Ga2GeSiO7 (Cm)

Ga2GeSiO7 was modelled from In2GeSiO7 (Cm; itself made from In2Ge2O7 by substitution) by replacing In by Ga.

Method
Structure relaxed by PBE in a DFT program. Also run on that structure: the hybrid PBEsol0 and r2SCAN. Relaxed separately: the machine-learned potential MACE-MPA-0.

Computing times, on virtual CPUs of a shared Intel Xeon (Granite Rapids) server
Method | k-points | One run
PBE | 5×5×6 | 73 s on 1 CPU
r2SCAN | 5×5×6 | 72 s on 1 CPU
PBEsol0 | 3×3×3 | 84 s on 1 CPU
MACE-MPA-0 | n/a | under 1 s on 1 CPU
One run is the wall time to compute the 11-atom cell from scratch, at fixed geometry with those k-points, plus any analysis of its bands, orbitals and charges, which differs between methods.

Structure
data_Ga2GeSiO7
_symmetry_space_group_name_H-M 'Cm'
_symmetry_Int_Tables_number 8
_cell_length_a 6.585
_cell_length_b 8.118
_cell_length_c 4.996
_cell_angle_alpha 90
_cell_angle_beta 109.1
_cell_angle_gamma 90
loop_
_atom_site_label
_atom_site_fract_x
_atom_site_fract_y
_atom_site_fract_z
O1 0.1976 0.1663 0.2383
O2 0.2699 0.3177 0.8013
O3 0.0218 0 0.5805
O4 0.4323 0 0.6879
O5 0.5907 0 0.2205
Si1 0.1976 0 0.4139
Ge1 0.7554 0 0.5864
Ga1 0.0336 0.3077 0.9658

Ga has 5 O at 1.84 to 2.05 Å; Si has 4 O at 1.61 to 1.70 Å; Ge has 5 O at 1.76 to 2.34 Å.

Properties
Property | Method and value
Band gap (eV) | PBE gives 2.51, PBEsol0 gives 4.97, r2SCAN gives 3.15
Formation energy (eV/atom) | PBE gives −1.969, MACE-MPA-0 gives −2.166
Volume per atom (Å³) | PBE gives 11.47, MACE-MPA-0 gives 11.37
Harmonic-mean electron mass (m_e) | PBE gives 0.317, r2SCAN gives 0.332

In PBE the gap is direct; the valence edge is mainly O p; the conduction edge is mainly Ga s and O s.

Stability
At 0 K, MACE-MPA-0 finds it unstable, with imaginary vibration at the zone centre (down to 34i cm⁻¹).